Relaxed structures from a DFT study of interstitial Zn in As2Se3 (P21/c)

They can include metastable forms and reference structures, such as a clean host or a free molecule. Learned potentials proposed many of the starting structures, and made any amorphous part.

A periodic cell (As24Se36Zn, charge +1, atomic moments summing to 0.6 μB), relaxed in r2SCAN+rVV10:
61
Lattice="0 9.9959 0 0.1042 0 12.0943 12.9675 0 0.0064" pbc="T T T"
As 3.82 6.757 0.125
As 8.068 6.78 0.112
As 12.564 6.847 0.075
Se 4.436 8.819 1.179
Se 8.778 8.821 1.168
Se 0.183 8.864 1.184
Se 2.064 2.121 1.358
Se 6.314 2.034 1.46
Se 10.637 2.068 1.481
Se 10.893 5.962 1.745
Se 2.276 5.893 1.841
Se 6.594 5.926 1.852
As 1.758 8.026 2.832
As 6.008 8.045 2.854
As 10.333 8.095 2.859
As 0.753 2.909 3.227
As 4.912 3.034 3.187
As 9.147 3.019 3.151
Zn 12.364 4.983 3.488
Se 4.324 0.9 4.173
Se 8.644 0.91 4.198
Se 12.896 0.779 4.363
Se 0.252 7.109 4.545
Se 4.618 7.006 4.571
Se 8.972 7.057 4.589
Se 2.199 3.786 4.886
Se 6.471 3.806 4.868
Se 10.657 3.841 4.925
As 2.848 1.703 5.931
As 7.109 1.75 5.911
As 11.449 1.721 5.973
As 6.009 8.235 6.17
As 10.373 8.269 6.212
As 1.807 8.248 6.268
Se 6.685 6.192 7.223
Se 11.027 6.2 7.245
Se 2.325 6.119 7.252
Se 4.239 2.955 7.511
Se 8.505 2.963 7.522
Se 12.873 2.967 7.529
Se 4.4 9.044 7.831
Se 0.245 9.081 7.891
Se 8.842 9.109 7.904
As 3.91 6.902 8.902
As 12.619 6.94 8.895
As 8.238 6.988 8.896
As 7.12 1.942 9.248
As 2.81 1.97 9.222
As 11.438 2.002 9.249
Se 2.228 4.112 10.168
Se 6.545 4.074 10.219
Se 10.854 4.124 10.241
Se 2.524 7.967 10.612
Se 6.8 8.006 10.593
Se 11.226 8.008 10.602
Se 4.354 1.214 10.926
Se 8.711 1.196 10.915
Se 12.998 1.242 10.934
As 0.704 3.321 11.903
As 5.026 3.273 11.947
As 9.331 3.266 11.942

A periodic cell (As24Se36Zn, charge +2), relaxed in HSE06:
61
Lattice="0 9.9959 0 0.1042 0 12.0943 12.9675 0 0.0064" pbc="T T T"
Zn 2.17 9.983 0.021
As 3.849 6.65 0.205
As 8.104 6.735 0.196
As 12.512 6.804 0.177
Se 4.468 8.75 1.147
Se 8.723 8.791 1.213
Se 0.268 8.825 1.323
Se 6.189 2.004 1.482
Se 10.565 2.042 1.492
Se 1.949 2.16 1.458
Se 2.338 5.873 1.924
Se 6.537 5.95 1.888
Se 11.023 6.029 1.902
As 6.018 8.041 2.923
As 10.291 8.099 2.893
As 1.849 7.954 2.993
As 4.829 3.024 3.226
As 9.195 3.05 3.216
As 0.404 2.999 3.254
Se 4.21 0.922 4.197
Se 8.614 0.95 4.209
Se 12.892 0.864 4.212
Se 4.635 7.03 4.626
Se 8.96 7.044 4.606
Se 0.374 7.044 4.654
Se 1.992 3.78 4.871
Se 6.397 3.773 4.886
Se 10.809 3.785 4.86
As 2.674 1.73 5.877
As 7.076 1.732 5.904
As 11.382 1.722 5.909
As 6.031 8.241 6.232
As 10.334 8.227 6.241
As 1.769 8.244 6.264
Se 2.456 6.194 7.266
Se 6.592 6.176 7.284
Se 11.018 6.187 7.259
Se 4.073 2.929 7.484
Se 8.455 2.914 7.538
Se 12.773 2.935 7.516
Se 0.228 9.046 7.944
Se 8.793 9.006 7.935
Se 4.527 9.107 7.93
As 8.213 6.903 8.925
As 12.583 6.94 8.919
As 4.045 6.973 8.882
As 2.598 2.02 9.146
As 11.394 1.92 9.219
As 7.122 1.863 9.252
Se 6.401 3.934 10.245
Se 2.104 4.102 10.211
Se 10.869 4.008 10.256
Se 2.495 7.812 10.677
Se 6.85 7.911 10.653
Se 11.221 7.957 10.662
Se 4.179 1.147 10.815
Se 8.689 1.163 10.929
Se 12.948 1.218 10.995
As 0.592 3.321 11.929
As 4.905 3.167 11.968
As 9.307 3.217 11.95

A periodic cell (As24Se36Zn, charge +1, net moment 1 μB), relaxed in HSE06:
61
Lattice="0 9.9959 0 0.1042 0 12.0943 12.9675 0 0.0064" pbc="T T T"
As 8.012 6.713 0.138
As 12.363 6.713 0.096
As 3.737 6.744 0.153
Se 0.176 8.812 1.149
Se 4.365 8.793 1.182
Se 8.668 8.769 1.18
Se 6.223 2.037 1.484
Se 1.872 2.09 1.476
Se 10.568 2.138 1.514
Se 10.91 5.776 1.689
Se 2.195 5.944 1.86
Se 6.508 5.936 1.87
Zn 11.449 0.014 2.59
As 10.116 7.904 2.837
As 1.698 8.037 2.901
As 5.922 8.046 2.858
As 9.096 3.049 3.231
As 0.525 3.103 3.209
As 4.845 3.056 3.2
Se 8.571 0.938 4.223
Se 4.262 0.959 4.217
Se 12.941 1.004 4.337
Se 0.238 7.096 4.581
Se 4.549 7.054 4.59
Se 8.787 7.141 4.691
Se 2.083 3.828 4.884
Se 6.417 3.821 4.858
Se 10.672 3.864 4.865
As 2.783 1.799 5.934
As 7.021 1.774 5.913
As 11.265 1.858 5.97
As 1.641 8.255 6.215
As 5.937 8.254 6.201
As 10.267 8.293 6.245
Se 2.257 6.201 7.24
Se 6.608 6.209 7.221
Se 10.931 6.231 7.231
Se 8.426 2.938 7.527
Se 12.699 2.99 7.545
Se 4.152 2.982 7.554
Se 4.418 9.045 7.912
Se 0.115 9.081 7.906
Se 8.739 9.066 7.951
As 3.842 6.937 8.895
As 8.154 6.946 8.909
As 12.491 6.976 8.899
As 7.064 1.903 9.25
As 11.336 1.929 9.258
As 2.75 1.978 9.265
Se 10.742 4.05 10.223
Se 6.535 4.015 10.269
Se 2.154 4.083 10.251
Se 2.47 7.933 10.626
Se 6.747 7.921 10.626
Se 11.076 7.94 10.615
Se 4.302 1.19 10.925
Se 8.643 1.159 10.914
Se 12.922 1.219 10.911
As 0.604 3.276 11.927
As 9.19 3.264 11.867
As 4.963 3.232 11.954

A periodic cell (As24Se36Zn), relaxed in HSE06:
61
Lattice="0 9.9959 0 0.1042 0 12.0943 12.9675 0 0.0064" pbc="T T T"
As 7.989 6.796 0.129
As 3.675 6.851 0.116
As 12.442 6.878 0.09
Se 8.689 8.811 1.207
Se 4.305 8.88 1.191
Se 12.969 8.896 1.213
Se 2.198 2.312 1.295
Se 6.303 2.097 1.45
Se 10.665 2.037 1.453
Se 10.816 5.989 1.749
Se 2.156 5.981 1.815
Se 6.454 5.984 1.814
As 1.557 8.074 2.846
As 5.87 8.077 2.834
As 10.242 8.07 2.889
As 0.709 2.795 3.13
As 9.297 2.979 3.205
As 4.936 3.076 3.198
Zn 12.525 4.948 3.262
Se 8.67 0.897 4.204
Se 4.334 0.956 4.156
Se 4.505 7.042 4.548
Se 0.108 7.063 4.523
Se 8.901 7.031 4.607
Se 0.275 0.48 4.793
Se 2.109 3.755 4.793
Se 6.537 3.804 4.843
Se 10.918 3.636 4.874
As 2.837 1.748 5.906
As 7.141 1.758 5.891
As 11.606 1.542 6.047
As 1.6 8.195 6.227
As 10.309 8.203 6.226
As 5.829 8.259 6.18
Se 6.5 6.238 7.241
Se 2.133 6.074 7.28
Se 10.912 6.138 7.262
Se 4.305 3.026 7.438
Se 8.558 2.931 7.486
Se 12.894 2.948 7.57
Se 4.179 9.036 7.785
Se 8.751 9.047 7.882
Se 13.029 8.967 7.901
As 3.701 6.924 8.876
As 12.498 6.855 8.922
As 8.1 6.967 8.881
As 2.913 2.058 9.146
As 7.157 1.982 9.215
As 11.511 2.006 9.299
Se 2.33 4.175 10.11
Se 6.649 4.086 10.236
Se 10.837 4.089 10.275
Se 2.357 7.993 10.605
Se 6.743 7.999 10.609
Se 11.113 7.974 10.594
Se 4.441 1.27 10.839
Se 8.711 1.199 10.888
Se 0.15 1.335 10.945
As 5.057 3.301 11.906
As 0.825 3.424 11.869
As 9.333 3.223 11.963

A periodic cell (As24Se36Zn, charge +1, net moment 1 μB), relaxed in HSE06:
61
Lattice="0 9.9959 0 0.1042 0 12.0943 12.9675 0 0.0064" pbc="T T T"
As 3.931 6.598 0.222
As 8.081 6.746 0.191
As 12.525 6.774 0.162
Se 4.467 8.79 1.137
Se 8.744 8.8 1.193
Se 0.301 8.804 1.289
Se 10.527 2.048 1.51
Se 1.969 2.127 1.464
Se 6.233 2.113 1.51
Se 2.406 5.848 1.939
Se 6.513 6.022 1.9
Se 11.027 6.027 1.893
As 5.997 8.139 2.911
As 10.306 8.104 2.874
As 1.894 7.964 2.957
As 0.445 2.979 3.232
As 9.144 3.044 3.231
As 4.86 3.069 3.243
Se 8.576 0.949 4.245
Se 12.882 0.868 4.222
Se 4.243 0.952 4.199
Se 0.404 7.05 4.614
Se 4.641 7.064 4.609
Se 8.964 7.062 4.585
Se 1.997 3.769 4.88
Se 6.407 3.809 4.935
Se 10.756 3.785 4.87
As 2.703 1.729 5.889
As 11.356 1.734 5.91
As 7.046 1.755 5.944
As 1.778 8.238 6.247
As 6.023 8.245 6.24
As 10.342 8.227 6.233
Se 2.44 6.179 7.244
Se 11.008 6.18 7.244
Se 6.657 6.183 7.259
Se 4.074 2.895 7.525
Se 12.727 2.946 7.527
Se 8.432 2.919 7.582
Se 0.218 9.036 7.914
Se 8.819 9.037 7.93
Se 4.53 9.082 7.96
As 4.022 6.931 8.884
As 8.234 6.93 8.922
As 12.589 6.928 8.894
As 2.567 1.932 9.153
As 11.363 1.936 9.24
As 7.046 1.938 9.303
Se 2.141 4.072 10.223
Se 10.835 4.023 10.279
Se 6.439 4.057 10.314
Se 6.845 7.935 10.641
Se 2.47 7.636 10.676
Se 11.236 7.938 10.65
Se 4.066 1.036 10.761
Se 8.623 1.194 10.95
Se 12.923 1.239 11.008
As 0.645 3.33 11.942
As 9.27 3.238 11.976
As 4.943 3.35 12.036
Zn 2.25 9.898 11.965

A periodic cell (As24Se36Zn, charge +2), relaxed in DD-RSH-CAM:
61
Lattice="0 9.9959 0 0.1042 0 12.0943 12.9675 0 0.0064" pbc="T T T"
Zn 2.17 9.983 0.021
As 3.852 6.643 0.206
As 8.105 6.737 0.197
As 12.506 6.801 0.181
Se 4.473 8.744 1.145
Se 8.723 8.792 1.214
Se 0.253 8.817 1.333
Se 6.189 2.004 1.481
Se 10.563 2.042 1.492
Se 1.948 2.178 1.461
Se 2.339 5.872 1.926
Se 6.54 5.952 1.89
Se 11.016 6.026 1.905
As 6.019 8.041 2.925
As 10.288 8.097 2.894
As 1.842 7.951 2.995
As 4.831 3.026 3.225
As 9.195 3.051 3.215
As 0.401 3.004 3.257
Se 4.21 0.925 4.196
Se 12.891 0.868 4.211
Se 8.614 0.951 4.209
Se 4.637 7.03 4.627
Se 8.959 7.042 4.608
Se 0.372 7.04 4.658
Se 1.991 3.783 4.872
Se 6.398 3.774 4.885
Se 10.807 3.786 4.86
As 2.674 1.733 5.876
As 7.076 1.734 5.904
As 11.381 1.723 5.908
As 6.032 8.239 6.233
As 10.335 8.225 6.241
As 1.768 8.241 6.266
Se 2.457 6.191 7.266
Se 6.595 6.174 7.284
Se 11.017 6.186 7.26
Se 4.074 2.934 7.481
Se 8.455 2.916 7.536
Se 12.771 2.936 7.516
Se 0.229 9.043 7.944
Se 8.793 9.004 7.934
Se 4.527 9.104 7.931
As 8.213 6.902 8.926
As 12.582 6.939 8.919
As 4.047 6.968 8.879
As 2.605 2.023 9.145
As 11.393 1.919 9.218
As 7.125 1.864 9.25
Se 6.408 3.937 10.243
Se 2.103 4.103 10.209
Se 10.865 4.006 10.253
Se 2.497 7.794 10.674
Se 6.852 7.912 10.654
Se 11.221 7.957 10.663
Se 4.194 1.155 10.805
Se 8.689 1.162 10.928
Se 12.943 1.223 10.997
As 9.306 3.215 11.95
As 0.59 3.327 11.927
As 4.911 3.17 11.964

A periodic cell (As24Se36Zn, charge +1, net moment 1 μB), relaxed in DD-RSH-CAM:
61
Lattice="0 9.9959 0 0.1042 0 12.0943 12.9675 0 0.0064" pbc="T T T"
As 8.008 6.711 0.137
As 12.361 6.704 0.096
As 3.738 6.744 0.154
Se 0.186 8.802 1.142
Se 4.364 8.793 1.183
Se 8.668 8.764 1.188
Se 6.221 2.035 1.483
Se 1.869 2.09 1.48
Se 10.564 2.167 1.507
Se 10.902 5.772 1.687
Se 2.2 5.94 1.861
Se 6.507 5.934 1.87
Zn 11.447 0.024 2.586
As 10.106 7.886 2.842
As 1.701 8.034 2.899
As 5.921 8.046 2.857
As 0.531 3.108 3.215
As 4.846 3.056 3.199
As 9.093 3.059 3.233
Se 8.573 0.943 4.217
Se 4.263 0.961 4.218
Se 12.952 1.013 4.352
Se 0.24 7.095 4.579
Se 4.55 7.051 4.588
Se 8.785 7.122 4.691
Se 2.091 3.836 4.886
Se 6.416 3.822 4.858
Se 10.671 3.868 4.867
As 2.786 1.806 5.935
As 7.021 1.776 5.912
As 11.267 1.864 5.973
As 1.642 8.254 6.215
As 5.937 8.252 6.199
As 10.267 8.287 6.24
Se 2.257 6.202 7.242
Se 6.609 6.21 7.222
Se 10.931 6.23 7.232
Se 8.425 2.94 7.527
Se 12.698 2.995 7.548
Se 4.152 2.986 7.556
Se 4.42 9.041 7.911
Se 0.114 9.079 7.904
Se 8.741 9.06 7.946
As 3.841 6.936 8.896
As 8.153 6.944 8.911
As 12.49 6.976 8.9
As 7.064 1.899 9.247
As 11.337 1.927 9.258
As 2.753 1.979 9.266
Se 10.74 4.048 10.222
Se 6.531 4.011 10.266
Se 2.153 4.083 10.251
Se 2.472 7.933 10.626
Se 6.747 7.923 10.626
Se 11.077 7.938 10.619
Se 4.303 1.187 10.926
Se 8.643 1.161 10.914
Se 12.922 1.217 10.91
As 0.604 3.274 11.926
As 9.18 3.272 11.862
As 4.96 3.23 11.953

A periodic cell (As24Se36Zn), relaxed in DD-RSH-CAM:
61
Lattice="0 9.9959 0 0.1042 0 12.0943 12.9675 0 0.0064" pbc="T T T"
As 7.984 6.803 0.127
As 3.672 6.855 0.117
As 12.437 6.885 0.087
Se 8.678 8.819 1.207
Se 4.304 8.883 1.192
Se 12.967 8.9 1.213
Se 2.201 2.279 1.292
Se 10.665 2.035 1.454
Se 6.303 2.094 1.45
Se 10.798 5.997 1.734
Se 2.154 5.985 1.821
Se 6.453 5.988 1.812
As 1.556 8.081 2.846
As 5.868 8.078 2.834
As 10.232 8.073 2.884
As 0.732 2.773 3.128
As 9.296 2.974 3.206
As 4.939 3.076 3.198
Zn 12.525 4.95 3.266
Se 8.665 0.893 4.204
Se 4.336 0.954 4.155
Se 4.505 7.041 4.549
Se 0.113 7.084 4.535
Se 8.9 7.028 4.605
Se 0.286 0.491 4.791
Se 2.116 3.752 4.788
Se 6.538 3.805 4.842
Se 10.909 3.628 4.881
As 2.844 1.744 5.907
As 7.14 1.76 5.891
As 11.606 1.537 6.048
As 1.61 8.208 6.236
As 10.308 8.202 6.225
As 5.829 8.259 6.179
Se 6.499 6.239 7.241
Se 2.131 6.078 7.284
Se 10.911 6.138 7.262
Se 4.305 3.031 7.436
Se 8.556 2.933 7.486
Se 12.892 2.947 7.566
Se 4.178 9.034 7.784
Se 8.751 9.044 7.882
Se 13.029 8.97 7.902
As 3.701 6.919 8.878
As 12.498 6.856 8.921
As 8.096 6.967 8.883
As 2.916 2.061 9.143
As 7.158 1.979 9.214
As 11.513 2.007 9.299
Se 2.329 4.173 10.112
Se 6.65 4.081 10.237
Se 10.839 4.088 10.279
Se 2.359 7.995 10.604
Se 6.738 8.004 10.607
Se 11.114 7.979 10.59
Se 4.442 1.271 10.836
Se 8.714 1.199 10.885
Se 0.15 1.332 10.942
As 5.058 3.299 11.907
As 0.832 3.413 11.876
As 9.333 3.221 11.964

A periodic cell (As24Se36Zn, charge +1, net moment 1 μB), relaxed in DD-RSH-CAM:
61
Lattice="0 9.9959 0 0.1042 0 12.0943 12.9675 0 0.0064" pbc="T T T"
As 3.922 6.601 0.237
As 8.071 6.753 0.199
As 12.503 6.775 0.164
Se 4.476 8.797 1.143
Se 8.751 8.804 1.194
Se 0.285 8.798 1.3
Se 10.529 2.046 1.512
Se 1.972 2.144 1.468
Se 6.228 2.109 1.509
Se 2.389 5.846 1.938
Se 6.501 6.01 1.902
Se 11.013 6.018 1.894
As 6.008 8.139 2.911
As 10.306 8.1 2.878
As 1.888 7.969 2.959
As 0.444 2.983 3.242
As 9.149 3.043 3.234
As 4.857 3.071 3.242
Se 8.573 0.945 4.239
Se 12.877 0.873 4.228
Se 4.243 0.952 4.198
Se 0.398 7.047 4.609
Se 4.651 7.061 4.606
Se 8.961 7.053 4.584
Se 1.998 3.777 4.883
Se 6.409 3.812 4.928
Se 10.761 3.788 4.87
As 2.705 1.734 5.886
As 11.35 1.732 5.915
As 7.049 1.759 5.937
As 1.772 8.233 6.248
As 6.031 8.245 6.234
As 10.346 8.228 6.221
Se 2.436 6.174 7.243
Se 11.004 6.183 7.242
Se 6.66 6.184 7.259
Se 4.076 2.902 7.521
Se 12.726 2.946 7.527
Se 8.432 2.923 7.579
Se 0.213 9.033 7.914
Se 8.825 9.027 7.923
Se 4.535 9.075 7.953
As 4.019 6.931 8.881
As 8.233 6.928 8.925
As 12.581 6.927 8.896
As 2.582 1.935 9.154
As 11.367 1.932 9.24
As 7.053 1.925 9.293
Se 2.143 4.075 10.224
Se 6.434 4.045 10.308
Se 10.837 4.018 10.28
Se 6.845 7.936 10.639
Se 11.224 7.94 10.647
Se 2.473 7.64 10.676
Se 4.102 1.061 10.752
Se 8.627 1.197 10.947
Se 12.929 1.234 11.008
As 0.644 3.331 11.937
As 9.274 3.237 11.98
As 4.943 3.339 12.028
Zn 2.269 9.909 11.988

A periodic cell (As24Se36Zn, charge +1, net moment 1 μB), relaxed in HSE06:
61
Lattice="0 9.9959 0 0.1042 0 12.0943 12.9675 0 0.0064" pbc="T T T"
As 3.815 6.764 0.13
As 8.07 6.785 0.122
As 12.568 6.847 0.089
Se 4.43 8.814 1.178
Se 8.771 8.818 1.168
Se 0.184 8.863 1.181
Se 2.066 2.156 1.357
Se 6.3 2.057 1.464
Se 10.614 2.091 1.482
Se 10.895 6.001 1.747
Se 2.273 5.923 1.84
Se 6.59 5.96 1.848
As 1.759 8.048 2.818
As 5.997 8.058 2.847
As 10.329 8.114 2.849
As 0.748 2.891 3.234
As 4.919 3.045 3.196
As 9.155 3.034 3.163
Zn 12.385 4.987 3.483
Se 4.337 0.928 4.179
Se 8.644 0.943 4.199
Se 12.905 0.773 4.408
Se 0.264 7.146 4.535
Se 4.634 7.025 4.567
Se 8.992 7.082 4.581
Se 2.198 3.768 4.877
Se 6.479 3.797 4.867
Se 10.678 3.816 4.92
As 2.85 1.705 5.923
As 7.112 1.754 5.906
As 11.441 1.72 5.98
As 6.002 8.233 6.179
As 10.371 8.266 6.222
As 1.788 8.226 6.26
Se 2.315 6.119 7.25
Se 6.673 6.201 7.222
Se 11.016 6.209 7.245
Se 4.228 2.93 7.511
Se 8.488 2.945 7.524
Se 12.85 2.946 7.534
Se 4.403 9.017 7.836
Se 0.232 9.049 7.884
Se 8.83 9.074 7.899
As 3.898 6.9 8.889
As 12.611 6.934 8.888
As 8.223 6.973 8.889
As 2.821 1.962 9.227
As 7.126 1.934 9.254
As 11.441 1.993 9.262
Se 6.554 4.048 10.223
Se 2.236 4.091 10.161
Se 10.851 4.096 10.249
Se 2.533 7.949 10.607
Se 6.82 7.987 10.595
Se 11.241 7.978 10.606
Se 4.368 1.221 10.918
Se 8.713 1.203 10.914
Se 13.008 1.254 10.933
As 0.718 3.322 11.891
As 5.029 3.268 11.939
As 9.324 3.261 11.936

A periodic cell (As24Se36Zn, charge +1, net moment 1 μB), relaxed in DD-RSH-CAM:
61
Lattice="0 9.9959 0 0.1042 0 12.0943 12.9675 0 0.0064" pbc="T T T"
As 3.791 6.735 0.188
As 12.528 6.748 0.21
As 8.124 6.762 0.177
Se 0.222 8.81 1.196
Se 4.433 8.801 1.207
Se 8.776 8.811 1.196
Se 1.864 2.096 1.469
Se 6.219 2.081 1.529
Se 10.517 2.055 1.48
Se 2.304 5.906 1.926
Se 6.61 5.964 1.887
Se 10.965 5.964 1.883
As 1.812 8.066 2.837
As 10.363 8.071 2.849
As 6.009 8.062 2.875
As 0.381 3.045 3.117
As 4.831 3.066 3.247
As 9.146 3.06 3.194
Se 12.898 0.908 4.21
Se 8.603 0.974 4.229
Se 4.202 0.955 4.26
Se 9.025 7.043 4.609
Se 4.629 7.052 4.595
Se 0.274 7.359 4.639
Se 1.904 3.949 4.703
Se 6.403 3.806 4.898
Se 10.7 3.756 4.967
As 11.389 1.661 5.905
As 7.05 1.767 5.931
Zn 13.012 5.084 5.921
As 2.713 1.647 5.986
As 5.978 8.245 6.232
As 10.406 8.216 6.218
As 1.843 8.383 6.281
Se 2.361 6.175 7.204
Se 6.643 6.194 7.244
Se 11.144 6.186 7.354
Se 4.107 2.91 7.532
Se 12.827 2.858 7.519
Se 8.417 2.957 7.556
Se 4.397 9.01 7.907
Se 8.916 8.978 7.943
Se 0.305 9.143 7.979
As 3.893 6.882 8.949
As 8.198 6.898 8.924
As 12.747 7.04 9.012
As 2.756 1.943 9.28
As 7.045 1.947 9.276
As 11.306 2.007 9.292
Se 2.152 4.061 10.242
Se 6.471 4.046 10.275
Se 10.773 4.123 10.256
Se 6.847 7.94 10.632
Se 2.532 7.932 10.651
Se 11.261 7.947 10.672
Se 8.661 1.209 10.919
Se 12.864 1.233 10.94
Se 4.31 1.195 10.964
As 0.608 3.28 11.93
As 4.943 3.249 11.98
As 9.251 3.268 11.953

A periodic cell (As24Se36Zn, charge +1, atomic moments summing to 0.6 μB), relaxed in r2SCAN+rVV10:
61
Lattice="0 9.9959 0 0.1042 0 12.0943 12.9675 0 0.0064" pbc="T T T"
As 3.714 6.701 0.086
As 8.064 6.74 0.138
As 12.339 6.706 0.131
Se 4.504 8.82 1.15
Se 0.027 8.778 1.171
Se 8.687 8.799 1.182
Se 10.562 2.01 1.484
Se 1.932 2.09 1.51
Se 6.225 2.068 1.481
Se 2.287 5.785 1.727
Se 6.522 5.93 1.865
Se 10.842 5.912 1.881
Zn 2.821 0 2.585
As 1.477 7.926 2.843
As 6.022 8.029 2.925
As 10.247 8.039 2.871
As 0.441 3.038 3.216
As 9.161 3.043 3.193
As 4.848 3.093 3.206
Se 8.572 0.932 4.216
Se 12.889 0.904 4.21
Se 4.313 0.959 4.333
Se 8.86 7.025 4.602
Se 4.536 7.063 4.589
Se 0.139 7.097 4.682
Se 6.406 3.829 4.888
Se 10.732 3.83 4.858
Se 2.021 3.88 4.857
As 11.344 1.772 5.915
As 7.1 1.791 5.952
As 2.62 1.864 5.967
As 1.62 8.285 6.235
As 5.958 8.259 6.214
As 10.26 8.257 6.205
Se 2.294 6.213 7.227
Se 6.58 6.19 7.238
Se 10.937 6.192 7.221
Se 4.074 3.008 7.534
Se 12.756 2.964 7.525
Se 8.492 3.011 7.551
Se 4.441 9.113 7.918
Se 8.746 9.078 7.926
Se 0.106 9.103 7.951
As 8.169 6.943 8.898
As 3.853 6.987 8.902
As 12.487 6.958 8.909
As 2.691 1.936 9.25
As 11.372 1.909 9.239
As 7.058 1.978 9.243
Se 2.086 4.085 10.2
Se 10.836 4.04 10.257
Se 6.471 4.091 10.253
Se 11.062 7.945 10.625
Se 2.417 7.966 10.618
Se 6.776 7.96 10.624
Se 4.279 1.213 10.914
Se 8.608 1.195 10.925
Se 12.958 1.162 10.916
As 0.53 3.287 11.852
As 9.28 3.237 11.972
As 4.92 3.285 11.951
